Relaxed structures from a DFT study of interstitial Ta in AlF3 (R-3c)

They can include metastable forms and reference structures, such as a clean host or a free molecule. Learned potentials proposed many of the starting structures, and made any amorphous part.

A periodic cell (Al38F114Ta, charge +3, atomic moments summing to 1.7 μB), relaxed in r2SCAN:
153
Lattice="0 0 -12.4844 7.326 9.8692 4.1615 12.21 -1.4099 -4.1615" pbc="T T T"
F 12.603 0.007 -15.666
Al 12.293 1.211 -14.49
F 11.967 2.896 -13.609
F 6.319 0.332 -13.484
F 11.153 0.368 -13.535
F 8.763 1.086 -13.509
F 13.69 1.055 -13.492
F 16.161 5.326 -13.506
Al 4.882 0.016 -12.439
Al 9.711 -0.019 -12.444
Al 12.31 4.252 -12.287
F 10.785 -1.06 -11.461
F 10.194 1.415 -11.458
F 8.366 3.183 -11.455
F 10.798 3.88 -11.501
F 18.075 8.146 -11.478
F 3.435 -0.313 -11.415
F 8.302 -0.338 -11.414
F 5.333 1.411 -11.406
F 13.252 3.108 -11.396
F 3.5 3.158 -11.431
F 5.905 3.899 -11.436
F 15.657 3.888 -11.444
F 12.633 5.711 -11.439
F 15.647 7.375 -11.449
Al 4.93 2.816 -10.363
Al 9.759 2.797 -10.386
Al 17.077 7.065 -10.421
Al 14.716 2.799 -10.348
Al 12.201 7.119 -10.349
F 11.786 -0.019 -9.371
F 8.755 1.728 -9.364
F 11.219 2.468 -9.383
F 4.453 4.243 -9.371
F 9.395 4.224 -9.364
F 6.335 5.955 -9.362
F 11.205 5.989 -9.354
F 16.088 5.995 -9.357
F 8.756 6.721 -9.386
F 16.651 8.479 -9.373
F 2.033 0 -9.347
F 6.874 -0.036 -9.324
F 3.898 1.748 -9.336
F 13.672 1.734 -9.342
F 6.342 2.486 -9.334
F 14.228 4.229 -9.346
F 13.626 6.708 -9.329
F 11.764 8.492 -9.321
Al 2.507 1.374 -8.265
Al 7.329 1.388 -8.308
Al 12.218 1.369 -8.342
Al 4.914 5.627 -8.303
Al 14.671 5.647 -8.317
Al 9.747 5.664 -8.342
F 3.483 0.288 -7.255
F 8.344 0.301 -7.293
F 13.24 0.347 -7.268
F 1.031 1.078 -7.281
F 5.904 1.056 -7.254
F 10.78 1.051 -7.287
F 7.759 2.799 -7.27
F 12.629 2.8 -7.301
F 5.856 4.516 -7.292
F 15.659 4.555 -7.277
F 8.31 5.292 -7.322
F 5.317 7.041 -7.267
F 15.06 7.042 -7.255
F 10.165 7.068 -7.297
F 8.301 8.819 -7.292
F 2.906 2.802 -7.246
F 10.774 4.639 -7.221
F 13.234 5.315 -7.204
F 13.187 8.777 -7.233
Al 9.775 -0.078 -6.293
Al 7.277 4.238 -6.289
Al 12.219 4.188 -6.325
Al 9.729 8.475 -6.27
Al 4.902 0.022 -6.181
Al 14.633 8.445 -6.219
F 8.73 3.912 -5.27
F 6.336 -0.326 -5.169
F 11.196 -0.338 -5.224
F 9.317 1.312 -5.199
F 4.465 1.425 -5.168
F 14.253 1.41 -5.178
F 11.136 3.121 -5.242
F 6.344 3.157 -5.188
F 3.921 3.914 -5.165
F 16.668 5.624 -5.218
F 6.883 5.666 -5.247
F 13.615 7.315 -5.152
F 8.747 7.39 -5.218
F 18.54 7.362 -5.241
F 11.175 8.063 -5.231
F 16.069 8.099 -5.196
F 6.319 8.199 -5.249
F 13.589 3.791 -5.143
F 11.834 5.43 -4.89
Al 9.589 2.754 -4.321
Al 14.831 2.782 -4.223
Al 17.12 7.028 -4.205
Al 7.269 7.111 -4.235
Al 4.914 2.828 -4.132
Al 12.177 7.156 -4.145
F 10.006 4.387 -3.268
F 15.646 6.705 -3.153
F 5.854 6.784 -3.182
F 7.763 8.477 -3.155
F 2.916 0.034 -3.096
F 7.785 0.012 -3.1
F 5.922 1.753 -3.101
F 10.94 2.115 -3.081
F 13.335 2.435 -3.097
F 3.484 2.515 -3.078
F 8.377 2.465 -3.107
F 14.992 4.237 -3.106
F 5.369 4.254 -3.13
F 8.213 6.032 -3.129
F 10.726 6.75 -3.09
F 12.655 8.436 -3.058
F 17.545 8.41 -3.148
F 13.149 5.911 -2.974
Ta 11.996 4.091 -2.92
Al 2.467 1.414 -2.069
Al 4.938 5.676 -2.133
Al 9.552 5.814 -2.061
Al 7.338 9.865 -2.093
Al 7.311 1.389 -2.036
Al 14.789 5.698 -2.006
F 11.243 5.201 -1.256
F 3.963 4.58 -1.068
F 8.788 4.592 -1.059
F 6.363 5.333 -1.07
F 16.088 8.756 -1.053
F 1.426 0.341 -1.046
F 3.88 1.096 -0.996
F 6.93 2.841 -1.046
F 13.699 4.587 -0.966
F 9.319 7.102 -0.962
F 14.228 7.057 -1.025
F 11.21 8.798 -1.007
F 8.77 9.547 -1.034
Al 7.319 4.238 0.01
Al 14.663 8.483 0.03
Al 9.773 8.53 0.059
F 7.774 5.651 1.016
F 5.883 7.352 1.016
F 10.781 7.412 1.061
F 13.23 8.148 1.075
F 8.329 8.162 1.063
Al 7.32 7.039 2.063
F 6.857 8.435 3.097
Al 7.297 9.824 4.1

A periodic cell (Al38F114Ta, charge +3, atomic moments summing to 1.7 μB), relaxed in r2SCAN:
153
Lattice="0 0 -12.4844 7.326 9.8692 4.1615 12.21 -1.4099 -4.1615" pbc="T T T"
F 12.634 0.005 -15.636
Al 12.064 1.34 -14.636
Ta 14.83 2.937 -13.789
F 13.714 1.108 -13.689
F 6.325 0.294 -13.554
F 15.909 4.94 -13.586
F 11.217 0.333 -13.494
F 8.775 1.104 -13.503
F 11.877 2.801 -13.538
Al 4.887 -0.073 -12.543
Al 9.74 0.016 -12.439
Al 12.039 4.264 -12.421
F 10.792 -1.055 -11.45
F 3.452 -0.336 -11.472
F 5.355 1.349 -11.515
F 13.27 3.253 -11.505
F 12.613 5.637 -11.47
F 8.319 -0.316 -11.407
F 10.198 1.422 -11.431
F 8.29 3.122 -11.417
F 5.873 3.865 -11.418
F 10.693 3.875 -11.421
F 15.739 3.928 -11.392
F 15.67 7.398 -11.421
F 18.105 8.165 -11.431
F 3.442 3.216 -11.262
Al 5.101 2.638 -10.426
Al 9.715 2.78 -10.354
Al 12.19 7.043 -10.417
Al 17.094 7.122 -10.355
Al 14.647 2.862 -10.334
F 2.01 0.014 -9.418
F 11.807 0.002 -9.394
F 3.931 1.707 -9.391
F 13.629 1.738 -9.446
F 11.202 2.489 -9.371
F 9.283 4.2 -9.357
F 11.17 5.945 -9.409
F 6.263 5.991 -9.387
F 16.086 5.995 -9.364
F 8.726 6.704 -9.381
F 13.626 6.702 -9.379
F 11.738 8.424 -9.389
F 6.886 -0.017 -9.334
F 8.792 1.675 -9.308
F 6.426 2.438 -9.342
F 14.239 4.245 -9.347
F 16.645 8.503 -9.337
F 4.61 4.087 -9.213
Al 9.738 5.627 -8.356
Al 2.486 1.295 -8.332
Al 7.381 1.347 -8.25
Al 12.196 1.399 -8.334
Al 14.648 5.678 -8.307
Al 5.047 5.698 -8.174
F 2.803 3.017 -7.6
F 13.243 0.34 -7.321
F 1.041 1.133 -7.335
F 5.905 1.06 -7.264
F 10.778 1.051 -7.292
F 12.636 2.818 -7.305
F 10.733 4.545 -7.32
F 15.65 4.583 -7.266
F 8.313 5.3 -7.295
F 13.193 5.312 -7.307
F 10.191 7.034 -7.324
F 5.326 7.147 -7.301
F 15.081 7.065 -7.277
F 8.323 8.794 -7.316
F 13.209 8.77 -7.293
F 8.337 0.258 -7.24
F 3.483 0.386 -7.249
F 7.774 2.787 -7.237
F 5.93 4.548 -7.233
Al 0.02 0.008 -6.268
Al 12.15 4.249 -6.303
Al 9.757 8.435 -6.305
Al 4.927 -0.028 -6.211
Al 9.789 -0.017 -6.227
Al 7.373 4.216 -6.203
Al 14.639 8.458 -6.23
F 3.874 3.807 -5.268
F 13.614 3.93 -5.255
F 6.358 -0.354 -5.194
F 11.22 -0.327 -5.202
F 14.217 1.334 -5.196
F 4.493 1.382 -5.184
F 9.337 1.418 -5.221
F 6.339 3.162 -5.171
F 11.209 3.159 -5.205
F 8.795 3.941 -5.195
F 16.673 5.629 -5.19
F 6.895 5.656 -5.219
F 11.754 5.651 -5.237
F 8.756 7.396 -5.236
F 13.628 7.375 -5.2
F 18.562 7.38 -5.233
F 16.081 8.109 -5.19
F 6.315 8.152 -5.199
F 11.176 8.162 -5.232
Al 14.571 2.799 -4.381
Al 9.739 2.832 -4.186
Al 7.331 7.068 -4.183
Al 12.152 7.078 -4.219
Al 17.15 7.069 -4.205
Al 4.906 2.793 -4.145
F 2.891 -0.035 -3.165
F 13.192 2.48 -3.159
F 8.318 5.97 -3.155
F 13.185 5.986 -3.151
F 7.783 8.492 -3.164
F 7.8 0.028 -3.099
F 5.9 1.741 -3.099
F 10.712 1.727 -3.145
F 3.452 2.473 -3.121
F 8.321 2.506 -3.123
F 14.92 4.14 -3.073
F 5.265 4.239 -3.135
F 10.204 4.213 -3.117
F 5.905 6.733 -3.124
F 10.764 6.705 -3.148
F 15.71 6.683 -3.115
F 12.628 8.449 -3.136
F 17.54 8.438 -3.115
Al 2.453 1.338 -2.136
Al 7.336 1.422 -2.063
Al 9.73 5.639 -2.122
Al 4.902 5.661 -2.105
Al 14.583 5.842 -2.146
F 1.425 0.305 -1.081
F 3.872 1.049 -1.055
F 8.753 4.556 -1.052
F 13.542 4.617 -1.057
F 11.163 5.29 -1.056
F 9.322 7.04 -1.078
F 11.221 8.762 -1.068
F 8.792 9.544 -1.091
F 6.878 2.806 -1.012
F 3.865 4.562 -1.007
F 6.293 5.274 -1.034
F 14.259 7.051 -0.98
F 16.113 8.774 -1.008
Al 7.338 4.221 -0.012
Al 9.774 8.436 -0.047
Al 14.681 8.511 0.059
F 7.727 5.618 1.043
F 5.895 7.375 1.017
F 10.775 7.359 0.998
F 8.336 8.125 1.001
F 13.23 8.121 1.048
Al 7.34 7.064 2.038
F 6.87 8.443 3.1
Al 7.316 9.844 4.127

A periodic cell (Al16F48Ta, charge +3, atomic moments summing to 1.7 μB), relaxed in r2SCAN:
65
Lattice="-4.884 -8.4593 0 -9.768 0 0 -4.884 -2.8198 -8.323" pbc="T T T"
F -11.932 -5.522 -7.454
F -14.251 -9.886 -7.269
F -9.346 -9.894 -7.346
F -16.05 -8.109 -7.324
F -8.678 -7.457 -7.295
F -13.624 -7.403 -7.284
F -6.951 -5.608 -7.319
F -13.794 -3.893 -7.32
F -11.285 -3.135 -7.284
F -6.38 -3.083 -7.327
F -11.038 -7.775 -7.218
F -8.855 -3.919 -7.148
Ta -9.93 -5.746 -6.981
Al -9.739 -8.652 -6.218
Al -14.669 -8.46 -6.22
Al -7.199 -4.171 -6.219
Al -12.444 -4.068 -6.239
F -10.823 -4.609 -5.383
F -8.357 -5.377 -5.289
F -15.712 -9.524 -5.218
F -10.825 -9.545 -5.227
F -13.219 -8.8 -5.239
F -8.367 -8.748 -5.153
F -15.095 -7.035 -5.225
F -10.143 -6.94 -5.235
F -13.234 -5.28 -5.23
F -5.854 -4.549 -5.195
F -7.755 -2.849 -5.173
F -12.763 -2.733 -5.189
Al -12.264 -9.849 -4.153
Al -7.337 -9.836 -4.125
Al -4.904 -5.669 -4.148
Al -9.752 -5.616 -3.982
F -11.774 -8.424 -3.177
F -9.308 -4.15 -3.202
F -11.25 -2.537 -3.188
F -8.824 -1.668 -3.157
F -6.879 -8.469 -3.097
F -8.782 -6.752 -3.099
F -13.674 -6.733 -3.139
F -6.368 -5.97 -3.136
F -11.247 -5.925 -3.147
F -4.463 -4.244 -3.126
F -6.347 -2.425 -3.101
F -3.891 -1.717 -3.061
Al -9.818 -2.736 -2.153
Al -12.265 -7.067 -2.114
Al -7.324 -7.086 -2.082
Al -4.913 -2.844 -2.142
F -13.239 -8.164 -1.076
F -10.804 -7.396 -1.106
F -12.635 -5.656 -1.06
F -10.753 -3.888 -1.136
F -6 -3.907 -1.107
F -8.412 -3.11 -1.114
F -10.313 -1.384 -1.1
F -8.357 -8.171 -1.023
F -5.901 -7.313 -1.046
F -7.817 -5.701 -1.033
F -3.55 -3.219 -0.953
F -5.285 -1.552 -0.809
Al -4.943 -8.457 -0.102
Al -12.091 -4.261 -0.093
Al -7.494 -4.243 -0.148
Al -9.827 -8.366 -0.034

A periodic cell (Al38F114Ta, charge +3, atomic moments summing to 1.7 μB), relaxed in r2SCAN:
153
Lattice="0 0 -12.4844 7.326 9.8692 4.1615 12.21 -1.4099 -4.1615" pbc="T T T"
F 12.664 -0.003 -15.57
Al 12.268 1.402 -14.508
F 6.302 0.331 -13.528
F 11.226 0.339 -13.5
F 8.77 1.066 -13.548
F 13.683 1.109 -13.489
F 11.782 2.836 -13.509
Al 4.878 -0.005 -12.469
Al 9.768 -0.028 -12.503
Al 12.222 4.252 -12.477
F 8.328 -0.347 -11.45
F 10.172 1.409 -11.468
F 3.41 3.119 -11.46
F 5.866 3.898 -11.481
F 15.622 3.976 -11.505
F 15.667 7.413 -11.463
F 10.792 -1.048 -11.428
F 3.453 -0.339 -11.413
F 5.31 1.405 -11.431
F 13.216 3.159 -11.443
F 8.333 3.267 -11.373
F 10.79 3.914 -11.361
F 12.611 5.648 -11.416
F 18.119 8.144 -11.447
Al 4.829 2.845 -10.452
Al 9.771 2.79 -10.477
Al 14.701 2.871 -10.457
Al 12.186 7.052 -10.38
Al 17.104 7.06 -10.418
F 8.673 1.724 -9.423
F 3.889 1.765 -9.355
F 13.726 1.778 -9.386
F 6.269 2.51 -9.42
F 14.222 4.232 -9.383
F 4.434 4.274 -9.414
F 6.303 5.995 -9.385
F 16.095 5.967 -9.404
F 8.73 6.663 -9.404
F 13.623 6.706 -9.357
F 16.666 8.452 -9.372
F 6.879 -0.091 -9.344
F 2.014 0.027 -9.327
F 11.809 0.012 -9.339
F 11.147 2.39 -9.31
F 11.168 5.925 -9.311
F 11.752 8.439 -9.323
F 9.402 4.03 -9.031
Al 7.152 1.36 -8.48
Al 12.379 1.387 -8.386
Al 14.674 5.633 -8.37
Al 4.826 5.716 -8.4
Al 2.465 1.432 -8.294
Al 9.727 5.761 -8.309
Al 7.383 9.85 -8.269
F 7.579 2.985 -7.435
F 3.484 0.358 -7.271
F 13.26 0.356 -7.272
F 10.88 1.037 -7.261
F 5.941 1.071 -7.261
F 12.535 2.843 -7.265
F 2.922 2.856 -7.289
F 15.643 4.548 -7.308
F 5.774 4.627 -7.303
F 13.196 5.31 -7.315
F 8.272 5.363 -7.258
F 15.092 7.016 -7.314
F 5.32 7.078 -7.316
F 8.359 8.766 -7.257
F 13.22 8.781 -7.288
F 8.501 0.727 -7.228
F 1.038 1.114 -7.239
F 10.203 7.047 -7.228
Ta 9.572 2.705 -7.057
F 10.7 4.532 -7.116
Al 14.651 8.396 -6.293
Al 9.842 -0.18 -6.171
Al 0.017 0.016 -6.229
Al 4.867 -0.005 -6.198
Al 12.341 4.31 -6.166
Al 7.104 4.425 -6.221
Al 9.775 8.494 -6.182
F 8.773 3.828 -5.415
F 9.514 1.508 -5.268
F 6.311 -0.311 -5.178
F 11.241 -0.341 -5.176
F 4.478 1.444 -5.207
F 14.21 1.441 -5.214
F 6.336 3.192 -5.233
F 3.915 3.939 -5.234
F 13.709 3.931 -5.182
F 16.623 5.62 -5.222
F 11.778 5.657 -5.175
F 8.758 7.396 -5.175
F 13.633 7.357 -5.219
F 18.515 7.401 -5.206
F 11.207 8.142 -5.168
F 16.075 8.121 -5.234
F 6.325 8.156 -5.196
F 11.236 3.183 -5.142
F 6.853 5.71 -5.126
Al 4.872 2.844 -4.155
Al 17.059 7.014 -4.224
Al 14.675 2.82 -4.143
Al 7.322 7.133 -4.104
Al 12.214 7.088 -4.127
Al 9.862 2.858 -3.953
F 8.348 2.497 -3.17
F 5.328 4.259 -3.154
F 15.625 6.746 -3.16
F 17.468 8.48 -3.186
F 2.888 0.02 -3.086
F 7.747 0.022 -3.135
F 10.801 1.714 -3.065
F 5.918 1.792 -3.132
F 3.458 2.506 -3.113
F 13.208 2.49 -3.124
F 15.077 4.231 -3.103
F 10.197 4.324 -3.125
F 8.334 6.014 -3.105
F 13.198 5.98 -3.122
F 5.879 6.771 -3.096
F 10.783 6.762 -3.076
F 7.794 8.507 -3.098
F 12.668 8.488 -3.102
Al 7.308 1.401 -2.062
Al 4.871 5.642 -2.102
Al 14.631 5.669 -2.099
Al 2.48 1.423 -2.042
Al 9.752 5.726 -2.025
F 6.308 5.316 -1.071
F 16.083 5.395 -1.087
F 14.208 7.087 -1.052
F 1.447 0.356 -1.015
F 3.889 1.092 -1.008
F 6.95 2.822 -1.029
F 3.884 4.555 -1.045
F 8.756 4.587 -1.042
F 13.64 4.605 -1.032
F 11.174 5.313 -1.002
F 9.311 7.096 -0.994
F 11.194 8.805 -1.004
F 16.032 8.847 -1.049
F 8.758 9.569 -0.998
Al 7.301 4.271 -0.021
Al 9.76 8.492 0.046
Al 14.594 8.455 0.041
F 7.71 5.688 1.01
F 5.849 7.43 1.038
F 10.742 7.386 1.089
F 13.184 8.136 1.071
F 8.314 8.172 1.072
Al 7.282 7.085 2.049
F 6.914 8.472 3.14

A periodic cell (Al38F114Ta, charge -1), relaxed in r2SCAN:
153
Lattice="0 0 -12.4844 7.326 9.8692 4.1615 12.21 -1.4099 -4.1615" pbc="T T T"
F 12.503 -0.001 -15.565
F 6.326 0.32 -13.513
F 11.138 0.368 -13.454
F 8.693 1.075 -13.466
F 13.619 1.086 -13.5
F 11.65 2.877 -13.452
F 16.08 5.347 -13.456
Al 4.903 -0.01 -12.478
Al 9.729 -0.01 -12.458
Al 12.197 4.231 -12.463
F 3.455 -0.311 -11.469
F 3.661 3.123 -11.464
F 8.378 3.167 -11.508
F 18.094 8.042 -11.456
F 10.759 -1.09 -11.438
F 8.304 -0.376 -11.441
F 5.396 1.372 -11.42
F 10.153 1.394 -11.412
F 13.231 3.171 -11.446
F 5.993 3.903 -11.422
F 10.791 3.93 -11.368
F 15.665 3.878 -11.443
F 12.674 5.626 -11.404
F 15.645 7.382 -11.447
Al 4.979 2.8 -10.372
Al 9.758 2.832 -10.406
Al 14.647 2.797 -10.417
Al 12.203 7.04 -10.403
Al 17.075 7.037 -10.391
F 2.008 0.012 -9.386
F 6.866 0.011 -9.405
F 11.763 -0.03 -9.365
F 13.626 1.698 -9.418
F 3.925 1.752 -9.362
F 8.749 1.751 -9.379
F 11.167 2.458 -9.363
F 4.512 4.236 -9.364
F 9.244 4.264 -9.427
F 6.311 6.007 -9.367
F 11.137 5.997 -9.412
F 8.727 6.774 -9.391
F 11.8 8.443 -9.356
F 16.653 8.45 -9.357
F 6.376 2.5 -9.339
F 14.224 4.199 -9.347
F 16.052 5.983 -9.34
F 13.607 6.678 -9.324
Al 2.4 1.47 -8.387
Al 9.686 5.687 -8.388
Al 7.342 1.383 -8.326
Al 12.207 1.371 -8.345
Al 4.891 5.634 -8.308
Al 14.618 5.596 -8.29
F 10.668 4.553 -7.469
F 8.329 0.198 -7.423
F 12.652 2.823 -7.427
F 3.455 0.358 -7.321
F 13.249 0.373 -7.268
F 10.767 1.02 -7.31
F 1.016 1.064 -7.269
F 5.916 1.083 -7.277
F 2.902 2.817 -7.275
F 7.774 2.792 -7.294
F 15.689 4.545 -7.276
F 5.911 4.559 -7.283
F 8.302 5.32 -7.301
F 10.175 7.067 -7.309
F 8.345 8.825 -7.317
F 13.2 8.751 -7.284
F 13.169 5.251 -7.249
F 5.297 7.015 -7.235
F 15.034 7.005 -7.249
Al 11.985 4.135 -6.412
Al 9.734 -0.095 -6.323
Al 0.008 -0.001 -6.265
Al 4.861 0.031 -6.257
Al 9.771 8.499 -6.267
Al 7.347 4.205 -6.238
Al 14.625 8.44 -6.237
F 9.083 1.294 -5.431
F 11.117 -0.44 -5.264
F 16.689 5.637 -5.251
F 6.283 -0.338 -5.195
F 4.446 1.425 -5.222
F 6.286 3.134 -5.244
F 8.69 3.813 -5.175
F 3.867 3.906 -5.199
F 6.932 5.635 -5.196
F 8.783 7.403 -5.236
F 13.641 7.403 -5.163
F 18.537 7.356 -5.237
F 6.316 8.114 -5.198
F 16.08 8.107 -5.228
F 11.215 8.238 -5.21
F 13.913 3.929 -5.073
F 11.658 5.809 -5.137
F 12.344 1.796 -4.926
Al 12.178 -1.375 -4.163
Al 9.684 2.428 -4.231
Al 4.888 2.826 -4.183
Al 17.088 7.023 -4.208
Al 7.376 7.056 -4.19
Al 14.963 2.846 -4.134
Al 12.18 7.153 -4.143
Ta 11.959 3.474 -3.956
F 10.066 0.787 -3.19
F 3.467 2.48 -3.173
F 5.362 4.248 -3.172
F 5.94 6.737 -3.152
F 17.546 8.403 -3.183
F 2.866 0.03 -3.094
F 7.66 -0.015 -3.124
F 5.863 1.753 -3.113
F 8.262 2.496 -3.113
F 15.349 4.297 -3.075
F 13.193 5.912 -3.148
F 8.425 6.026 -3.131
F 15.648 6.738 -3.14
F 7.78 8.466 -3.14
F 12.71 8.505 -3.111
F 13.643 2.601 -2.999
F 10.587 4.62 -3.019
F 10.795 6.992 -2.984
Al 11.586 1.404 -2.356
Al 7.299 1.406 -2.073
Al 2.476 1.452 -2.062
Al 14.686 5.637 -2.076
Al 4.972 5.658 -2.132
Al 9.817 5.814 -1.993
F 3.934 1.023 -1.074
F 6.895 2.852 -1.054
F 8.829 4.604 -1.076
F 13.614 4.574 -1.08
F 6.437 5.368 -1.097
F 14.186 7.038 -1.062
F 16.033 8.719 -1.102
F 1.419 0.441 -1.01
F 2.397 2.876 -1.046
F 4.144 4.576 -1.009
F 9.254 7.13 -0.972
F 11.175 8.836 -1.038
F 8.748 9.574 -1.021
F 11.205 5.476 -0.873
Al 7.379 4.259 -0.034
Al 14.629 8.447 -0.013
Al 9.756 8.526 0.033
F 7.78 5.678 1.021
F 5.871 7.362 1.011
F 10.769 7.427 1.041
F 13.208 8.091 1.036
F 8.309 8.187 1.057
Al 7.297 7.08 2.057
F 6.9 8.473 3.107

A periodic cell (Al16F48Ta, charge +5), relaxed in r2SCAN:
65
Lattice="-4.884 -8.4593 0 -9.768 0 0 -4.884 -2.8198 -8.323" pbc="T T T"
Al -10.044 -11.201 -8.28
Al -14.433 -11.073 -8.277
Al -12.127 -7.315 -8.281
Al -7.32 -7.049 -8.197
F -11.742 -5.475 -7.635
F -13.521 -3.996 -7.648
F -11.349 -3.194 -7.624
F -16.062 -8.158 -7.265
F -8.794 -7.383 -7.264
F -13.56 -7.344 -7.257
F -6.874 -5.607 -7.263
F -9.349 -9.963 -7.236
F -14.102 -9.781 -7.211
F -11.177 -8.247 -7.209
F -8.841 -3.847 -7.24
F -6.463 -3.099 -7.237
Al -9.717 -8.463 -6.183
Al -14.657 -8.411 -6.19
Al -7.352 -4.263 -6.19
Al -12.187 -4.218 -6.136
F -13.214 -5.35 -5.342
F -10.7 -4.538 -5.336
F -12.673 -2.772 -5.337
F -15.618 -9.578 -5.196
F -8.295 -8.741 -5.2
F -15.127 -7.039 -5.211
F -10.246 -7.048 -5.188
F -8.288 -5.357 -5.196
F -5.848 -4.5 -5.213
F -10.709 -9.557 -5.067
F -13.216 -8.728 -5.067
F -7.793 -2.855 -5.067
Al -12.201 -9.866 -4.265
Al -7.344 -9.827 -4.21
Al -14.66 -5.674 -4.223
Al -9.708 -5.628 -4.21
F -13.549 -6.743 -3.169
F -11.167 -5.82 -3.172
F -4.34 -4.308 -3.193
F -9.331 -4.131 -3.156
F -11.323 -2.538 -3.19
F -3.939 -1.788 -3.151
F -6.868 -8.486 -3.137
F -8.792 -6.713 -3.128
F -6.296 -5.935 -3.148
F -11.739 -8.61 -2.765
F -6.464 -2.428 -2.775
F -8.631 -1.628 -2.767
Al -7.311 -7.044 -2.201
Al -12.129 -6.772 -2.128
Al -4.669 -3.014 -2.124
Al -10.037 -2.895 -2.125
F -8.257 -8.149 -1.08
F -5.867 -7.31 -1.102
F -7.79 -5.66 -1.099
F -13.175 -8.165 -1.042
F -10.739 -7.34 -1.036
F -12.68 -5.607 -0.988
F -10.769 -3.954 -0.986
F -5.852 -3.929 -1.039
F -8.294 -3.092 -1.045
F -3.388 -3.115 -0.982
F -10.238 -1.405 -1.047
Ta -7.322 -1.398 -1.038
F -5.364 -1.397 -1.037

A periodic cell (Al38F114Ta, charge +5), relaxed in r2SCAN:
153
Lattice="0 0 -12.4844 7.326 9.8692 4.1615 12.21 -1.4099 -4.1615" pbc="T T T"
F 12.611 -0.013 -15.633
Al 12.255 1.448 -14.643
F 11.209 0.318 -13.606
F 13.642 1.07 -13.577
F 6.341 0.279 -13.533
F 8.755 1.092 -13.525
F 11.758 2.793 -13.529
Al 12.19 4.213 -12.511
Al 4.552 0.056 -12.441
Al 9.969 0.245 -12.439
F 8.161 -0.384 -11.786
F 10.657 -1.025 -11.465
F 5.308 1.283 -11.463
F 3.459 3.071 -11.498
F 13.204 3.178 -11.465
F 15.659 3.871 -11.473
F 3.311 -0.362 -11.384
F 10.23 1.526 -11.379
F 8.352 3.154 -11.402
F 5.905 3.841 -11.423
F 10.78 3.978 -11.397
F 12.638 5.732 -11.438
F 18.008 8.09 -11.436
F 15.496 7.444 -11.104
Al 14.651 2.757 -10.48
Al 17.306 6.833 -10.461
Al 11.899 6.963 -10.459
Al 12.175 -1.376 -10.406
Al 4.858 2.778 -10.408
Al 9.762 2.934 -10.312
F 6.899 0.044 -9.474
F 11.717 0.057 -9.418
F 3.85 1.668 -9.412
F 13.632 1.746 -9.41
F 6.287 2.448 -9.366
F 4.392 4.171 -9.405
F 14.199 4.228 -9.445
F 6.322 5.926 -9.384
F 16.093 5.965 -9.366
F 13.673 6.772 -9.371
F 11.751 8.452 -9.371
Ta 14.639 8.464 -9.365
F 16.586 8.466 -9.367
F 1.929 -0.044 -9.329
F 8.76 1.762 -9.35
F 11.198 2.578 -9.33
F 9.278 4.287 -9.293
F 11.194 5.953 -9.281
F 8.784 6.76 -9.33
Al 2.398 1.387 -8.357
Al 12.199 1.45 -8.358
Al 4.879 5.528 -8.398
Al 7.327 1.458 -8.29
Al 14.751 5.339 -8.275
Al 9.697 5.654 -8.224
F 15.107 7.212 -7.631
F 13.328 8.677 -7.64
F 5.325 6.955 -7.354
F 3.393 0.322 -7.295
F 8.315 0.32 -7.28
F 13.171 0.34 -7.334
F 5.897 1.029 -7.288
F 0.918 1.096 -7.338
F 10.779 1.118 -7.3
F 2.866 2.786 -7.334
F 7.752 2.838 -7.263
F 12.687 2.874 -7.336
F 5.869 4.515 -7.29
F 10.796 4.606 -7.254
F 13.305 5.371 -7.306
F 15.731 4.475 -7.213
F 8.271 5.358 -7.226
F 10.169 7.069 -7.239
F 8.242 8.764 -7.23
Al 4.813 0.012 -6.278
Al 9.804 0.044 -6.278
Al 7.301 4.235 -6.215
Al 12.244 4.232 -6.246
Al 9.658 8.401 -6.149
Al 14.649 8.461 -6.103
F 14.215 1.41 -5.251
F 13.715 3.913 -5.257
F 13.594 7.374 -5.314
F 16.114 8.092 -5.311
F 11.196 -0.356 -5.216
F 4.465 1.416 -5.214
F 9.355 1.418 -5.205
F 6.325 3.142 -5.171
F 11.277 3.132 -5.237
F 3.856 3.923 -5.208
F 8.788 3.921 -5.226
F 6.835 5.64 -5.166
F 11.823 5.636 -5.204
F 16.674 5.622 -5.187
F 18.501 7.424 -5.199
F 11.178 8.119 -5.194
F 6.264 -0.32 -5.096
F 8.729 7.309 -5.126
F 6.325 8.131 -5.122
Al 4.863 2.835 -4.187
Al 14.68 2.797 -4.198
Al 9.855 2.874 -4.234
Al 7.334 6.985 -4.061
Al 12.154 7.032 -4.128
Al 17.125 7.012 -4.125
F 3.455 2.474 -3.15
F 8.394 2.548 -3.193
F 13.233 2.509 -3.175
F 2.835 0 -3.145
F 5.952 1.693 -3.114
F 10.783 1.763 -3.146
F 5.362 4.175 -3.074
F 10.234 4.242 -3.13
F 15.103 4.192 -3.138
F 8.301 5.899 -3.061
F 13.237 6.008 -3.121
F 5.87 6.688 -3.077
F 10.742 6.711 -3.108
F 15.643 6.725 -3.12
F 7.688 8.462 -3.093
F 12.643 8.455 -3.119
F 17.467 8.463 -3.121
F 7.772 -0.159 -2.781
Al 2.371 1.433 -2.159
Al 7.392 1.706 -2.138
Al 9.762 5.621 -2.054
Al 14.662 5.574 -2.116
Al 4.974 5.578 -1.987
F 3.875 1.096 -1.126
F 9.29 7.064 -1.065
F 8.729 9.615 -1.077
F 1.459 0.327 -1.043
F 6.877 2.831 -0.965
F 3.947 4.511 -1.007
F 8.782 4.517 -1.002
F 13.624 4.569 -1.049
F 6.389 5.32 -0.969
F 11.201 5.326 -1.015
F 16.081 5.281 -1.047
F 11.176 8.803 -1.041
F 14.224 6.995 -0.933
F 16.12 8.824 -0.932
Al 14.645 8.456 -0.156
Al 9.662 8.512 -0.073
Al 7.365 4.274 0.098
F 10.67 7.408 0.97
F 8.288 8.156 1.031
F 7.819 5.653 1.1
F 5.896 7.361 1.061
F 13.337 8.233 1.383
Al 7.333 7.057 2.108
F 6.872 8.448 3.152
Al 7.337 9.866 4.136
